Relaxed structures: Ni7Ge2Si2

In Ni7Ge2Si2, every Ni atom was replaced by Pd or Pt. Each began in the structure of Ni7Ge2Si2, and the atoms and the lattice relaxed within its symmetry.

Pd7Ge2Si2 (P3m1), unstable to distortion according to a learned potential, relaxed in r2SCAN (VASP):
{"group": "P3m1", "cell": {"a": 3.965, "c": 12.922}, "sites": [["Ge", "1a", 0, 0, 0.1908], ["Ge", "1c", "2/3", "1/3", 0.4598], ["Pd", "1a", 0, 0, 0.5322], ["Pd", "1b", "1/3", "2/3", 0.1145], ["Pd", "1b", "1/3", "2/3", 0.3875], ["Pd", "1b", "1/3", "2/3", 0.6578], ["Pd", "1b", "1/3", "2/3", 0.9087], ["Pd", "1c", "2/3", "1/3", 0.2597], ["Pd", "1c", "2/3", "1/3", 0.7843], ["Si", "1a", 0, 0, 0.7248], ["Si", "1c", "2/3", "1/3", 0.9799]]}

Pt7Ge2Si2 (P3m1), unstable to distortion according to a learned potential, relaxed in PBEsol (VASP):
{"group": "P3m1", "cell": {"a": 3.938, "c": 13.115}, "sites": [["Ge", "1a", 0, 0, 0.1901], ["Ge", "1c", "2/3", "1/3", 0.4614], ["Pt", "1a", 0, 0, 0.5328], ["Pt", "1b", "1/3", "2/3", 0.1137], ["Pt", "1b", "1/3", "2/3", 0.3868], ["Pt", "1b", "1/3", "2/3", 0.6557], ["Pt", "1b", "1/3", "2/3", 0.9121], ["Pt", "1c", "2/3", "1/3", 0.2636], ["Pt", "1c", "2/3", "1/3", 0.7843], ["Si", "1a", 0, 0, 0.7228], ["Si", "1c", "2/3", "1/3", 0.9767]]}

Pt7Ge2Si2 (P3m1), unstable to distortion according to a learned potential, relaxed in r2SCAN (VASP):
{"group": "P3m1", "cell": {"a": 3.934, "c": 13.418}, "sites": [["Ge", "1a", 0, 0, 0.1896], ["Ge", "1c", "2/3", "1/3", 0.4601], ["Pt", "1a", 0, 0, 0.5341], ["Pt", "1b", "1/3", "2/3", 0.1134], ["Pt", "1b", "1/3", "2/3", 0.3878], ["Pt", "1b", "1/3", "2/3", 0.6568], ["Pt", "1b", "1/3", "2/3", 0.9145], ["Pt", "1c", "2/3", "1/3", 0.2648], ["Pt", "1c", "2/3", "1/3", 0.7853], ["Si", "1a", 0, 0, 0.7205], ["Si", "1c", "2/3", "1/3", 0.9732]]}

Pd7Ge2Si2 (P3m1), held on the lattice of Ni7Ge2Si2, relaxed in PBEsol (VASP):
{"group": "P3m1", "cell": {"a": 3.885, "c": 9.789}, "sites": [["Ge", "1a", 0, 0, 0.2049], ["Ge", "1c", "2/3", "1/3", 0.4984], ["Pd", "1a", 0, 0, 0.5074], ["Pd", "1b", "1/3", "2/3", 0.1177], ["Pd", "1b", "1/3", "2/3", 0.3746], ["Pd", "1b", "1/3", "2/3", 0.6305], ["Pd", "1b", "1/3", "2/3", 0.8817], ["Pd", "1c", "2/3", "1/3", 0.2517], ["Pd", "1c", "2/3", "1/3", 0.7534], ["Si", "1a", 0, 0, 0.7807], ["Si", "1c", "2/3", "1/3", 0.999]]}

Pd7Ge2Si2 (P3m1), held on the lattice of Ni7Ge2Si2, relaxed in r2SCAN (VASP):
{"group": "P3m1", "cell": {"a": 3.887, "c": 9.845}, "sites": [["Ge", "1a", 0, 0, 0.2048], ["Ge", "1c", "2/3", "1/3", 0.4973], ["Pd", "1a", 0, 0, 0.5093], ["Pd", "1b", "1/3", "2/3", 0.1175], ["Pd", "1b", "1/3", "2/3", 0.375], ["Pd", "1b", "1/3", "2/3", 0.6314], ["Pd", "1b", "1/3", "2/3", 0.8823], ["Pd", "1c", "2/3", "1/3", 0.2515], ["Pd", "1c", "2/3", "1/3", 0.7545], ["Si", "1a", 0, 0, 0.7775], ["Si", "1c", "2/3", "1/3", 0.999]]}
